Computed properties of RuNi2Ge3 (P4/mmm)

RuNi2Ge3 was built from RuNi2Ga3 (P4/mmm) by replacing Ga by Ge.

How was it computed?
Our DFT code relaxed the cell in r2SCAN, with our DFT code's soft PAW datasets, plane waves to 500 eV, Gaussian smearing of 0.1 eV. A copy was also relaxed with the hybrid HSE06 (our DFT code), PBEsol (our DFT code) and the machine-learned potential MACE-MPA-0.

Computing times, on virtual CPUs of a shared AMD EPYC server
Method | k-points | One run
r2SCAN (our DFT code) | 12×12×5 | 47 s on 1 CPU
r2SCAN (VASP) | 12×12×5 | not given
PBEsol (our DFT code) | 12×12×5 | 34 s on 1 CPU
MVS (VASP) | 12×12×5 | not given
r2SCAN (our DFT code, second run) | 12×12×5 | 82 s on 2 CPUs
HISS (our DFT code) | 10×10×4 | 54 s on 4 CPUs
HSE06 (our DFT code) | 10×10×4 | 50 s on 4 CPUs
MACE-MPA-0 | n/a | under 1 s on 1 CPU
One run is the wall time to compute the 6-atom cell from scratch, at fixed geometry with those k-points, plus any analysis of its bands, orbitals and charges, which differs between methods.

A machine-learned potential finds that this structure, once disturbed, distorts and gains at least 42 meV per atom. The properties listed below are for a state with no moment on Ni. HSE06 tends to make a metal's bands too wide and its moments too large, so a GGA is often nearer to measurement. The density of states is a broadened average over interpolated bands, and can be 20% or more from the value at the Fermi level itself.

Where are the atoms?
The crystal is tetragonal (P4/mmm). Its primitive cell in extended XYZ format, in Å:
6
Lattice="3.0105 0 0 0 3.0105 0 0 0 8.588" pbc="T T T"
Ni 0 0 2.851
Ni 0 0 5.737
Ge 1.505 1.505 4.294
Ge 1.505 1.505 1.504
Ge 1.505 1.505 7.084
Ru 0 0 0

What does the calculation predict?
Property | Method and value
Formation energy (eV/atom) | r2SCAN gives −0.031, HSE06 gives −0.163, PBEsol gives −0.169, MACE-MPA-0 gives −0.095
Volume per atom (Å³) | r2SCAN gives 12.97, HSE06 gives 12.83, PBEsol gives 12.87, MACE-MPA-0 gives 13.26
Bulk modulus (GPa) | PBEsol gives 181
Density of states at E_F (states/eV per atom) | r2SCAN gives 0.29, HSE06 gives 0.21, PBEsol gives 0.32
Shear modulus (GPa) | PBEsol gives 40
Debye temperature from elasticity (K) | PBEsol gives 296
Highest phonon at Γ (cm⁻¹) | PBEsol gives 246, MACE-MPA-0 gives 176

It has no band gap in r2SCAN. It has none in HISS or HSE06 either.

What is known of its stability?
At 0 K, PBEsol finds no imaginary vibration at the zone centre, though MACE-MPA-0 finds almost no stiffness against one strain.